Relaxed structures: ZrTe2

One point defect at a time was put into ZrTe2: Te vacancy; Zr vacancy; Li interstitial. The perfect cell has 27 atoms. Its lattice was held, and the atoms relaxed.

A neutral Te vacancy in ZrTe2 (P-3m1), 27-atom cell, relaxed in PBE+D3(BJ) (VASP):
{"group": "R3m", "cell": {"a": 11.626, "c": 19.617}, "sites": [["Te", "3a", 0, 0, 0.3153], ["Te", "3a", 0, 0, 0.9848], ["Te", "9b", 0.2118, 0.1059, 0.7929], ["Te", "9b", 0.2176, 0.1088, 0.465], ["Te", "9b", 0.2218, 0.4436, 0.7973], ["Te", "18c", 0.0021, 0.3297, 0.649], ["Zr", "9b", 0.0879, 0.5439, 0.2158], ["Zr", "9b", 0.1099, 0.5549, 0.8895], ["Zr", "9b", 0.1111, 0.2221, 0.8921]]}

A neutral Li interstitial in ZrTe2 (P-3m1), 27-atom cell, relaxed in PBE+D3(BJ) (VASP):
{"group": "R-3m", "cell": {"a": 11.626, "c": 19.617}, "sites": [["Li", "3b", 0, 0, 0.5], ["Te", "18h", 0.1061, 0.553, 0.2408], ["Te", "18h", 0.1108, 0.5554, 0.5738], ["Te", "18h", 0.1108, 0.2215, 0.2403], ["Zr", "3a", 0, 0, 0], ["Zr", "6c", 0, 0, 0.333], ["Zr", "18f", 0, 0.3338, 0]]}
